Relaxed structures: Ge6SSe2Te3

One point defect at a time was put into Ge6SSe2Te3: Se-on-Ge antisite (next to 1 S, 4 Se and 1 Te); Te vacancy (site 1 of 3). The perfect cell has 24 atoms. Its lattice was held, and the atoms relaxed.

Ge6SSe2Te3 (P1), relaxed in PBEsol:
24
Lattice="0.0016 8.0421 -0.0012 -2.3259 -4.0225 6.5568 10.6994 -2.0084 0.0838" pbc="T T T"
Te 8.403 -2.008 1.731
Se 4.858 0.004 1.682
Te 1.404 2.012 1.717
Te 8.404 2.013 1.73
Se 4.859 4.025 1.681
Te 1.404 6.033 1.717
Ge 5.635 -2.012 3.296
Ge 5.635 2.009 3.296
Ge 2.375 0.001 3.423
Ge 9.481 0.001 3.365
Ge 2.376 4.022 3.422
Ge 9.482 4.022 3.365
Te 7.199 -4.02 4.978
S 3.778 -2.012 5.014
Se 0.288 0.003 4.994
Te 7.2 0.001 4.977
S 3.779 2.009 5.014
Se 0.288 4.025 4.993
Ge 4.525 -4.025 6.469
Ge 1.237 -2.011 6.484
Ge 4.526 -0.004 6.469
Ge 1.238 2.01 6.483
Ge 8.276 -2.011 6.606
Ge 8.277 2.01 6.605

Ge6SSe2Te3 (P1), relaxed in r2SCAN:
24
Lattice="0.0021 8.0692 -0.002 -2.3389 -4.0368 6.5572 11.4514 -2.0147 0.3299" pbc="T T T"
Te 1.563 2.019 1.776
Te 1.564 6.053 1.775
Se 5.315 0.003 1.863
Se 5.316 4.038 1.862
Te 9.105 -2.014 1.962
Te 9.106 2.02 1.961
Ge 6.073 -2.018 3.432
Ge 2.525 0 3.439
Ge 6.074 2.017 3.431
Ge 2.526 4.034 3.438
Ge 10.113 0 3.572
Ge 10.114 4.034 3.571
Se 0.514 0.002 5.087
Se 0.515 4.036 5.086
Te 7.862 -4.032 5.216
S 4.282 -2.019 5.178
Te 7.863 0.002 5.215
S 4.283 2.016 5.177
Ge 4.962 -4.04 6.598
Ge 1.392 -2.019 6.554
Ge 4.963 -0.005 6.597
Ge 1.393 2.015 6.553
Ge 8.919 -2.017 6.803
Ge 8.92 2.017 6.802

A neutral Se-on-Ge antisite (next to 1 S, 4 Se and 1 Te) in Ge6SSe2Te3 (P1), 24-atom cell, relaxed in PBEsol:
24
Lattice="0.0016 8.0421 -0.0012 -2.3259 -4.0225 6.5568 10.6994 -2.0084 0.0838" pbc="T T T"
Ge 6.94 0.051 0.093
Se 3.484 6.047 0.135
Te 8.369 -2.001 1.64
Se 4.865 0.065 1.73
Te 1.401 1.997 1.683
Te 8.395 2.018 1.654
Te 1.433 6.02 1.673
Se 4.888 3.911 1.769
Ge 5.639 -2.026 3.343
Ge 9.45 -0.001 3.312
Ge 5.651 1.987 3.322
Ge 2.382 3.981 3.447
Ge -1.05 -1.949 3.465
Ge 2.441 0.064 3.505
Se 0.124 4.194 4.791
Te 7.262 -4.023 4.937
S 3.765 -1.972 4.945
Se 0.17 -0.086 4.864
S 3.745 1.908 4.914
Te 7.215 -0.029 4.954
Ge 1.197 -2.013 6.453
Ge 4.515 -0.021 6.467
Ge 8.317 -2.013 6.613
Ge 8.278 1.995 6.604

A neutral Se-on-Ge antisite (next to 1 S, 4 Se and 1 Te) in Ge6SSe2Te3 (P1), 24-atom cell, relaxed in r2SCAN:
24
Lattice="0.0021 8.0692 -0.002 -2.3389 -4.0368 6.5572 11.4514 -2.0147 0.3299" pbc="T T T"
Se 3.713 6.048 0.245
Ge 7.385 0.143 0.262
Te 1.54 2.007 1.739
Te 1.716 6.025 1.747
Te 9.115 -2.026 1.92
Te 9.056 1.998 1.887
Se 5.403 0.09 1.977
Se 5.337 4.003 1.996
Ge -1.133 -1.992 3.4
Ge 6.131 -2.047 3.511
Ge 2.437 0.04 3.488
Ge 10.08 0.004 3.479
Ge 6.094 2.037 3.512
Ge 2.498 3.968 3.472
Se 0.206 -0.208 4.784
Se 0.279 4.222 4.795
S 4.32 1.924 5.138
Te 8.008 -4.048 5.214
S 4.337 -1.998 5.199
Te 7.877 -0.002 5.204
Ge 1.241 -2.025 6.329
Ge 5.003 0.017 6.555
Ge 8.908 -2.002 6.828
Ge 8.936 1.981 6.827

A neutral Te vacancy (site 1 of 3) in Ge6SSe2Te3 (P1), 24-atom cell, relaxed in PBEsol:
23
Lattice="0.0016 8.0421 -0.0012 -2.3259 -4.0225 6.5568 10.6994 -2.0084 0.0838" pbc="T T T"
Ge 10.368 1.865 0.485
Se 4.835 0.099 1.747
Te 1.379 2.085 1.673
Se 4.754 4.138 1.655
Te 1.28 6.098 1.72
Te 8.411 -1.936 1.798
Ge 5.653 -1.897 3.197
Ge 9.594 0.254 3.179
Ge 9.551 3.238 3.169
Ge 2.378 4.079 3.332
Ge 5.717 1.859 3.443
Ge 2.439 -0.054 3.485
S 3.636 -1.747 4.936
Te 7.19 -3.899 4.974
Se 0.279 0.035 5.003
Te 7.202 0.001 5.001
S 3.763 1.961 5.033
Se 0.232 4.163 4.951
Ge 1.345 -1.883 6.373
Ge 4.581 0.04 6.367
Ge 8.212 2.075 6.53
Ge 4.781 -4.269 6.575
Ge 1.272 1.802 6.576
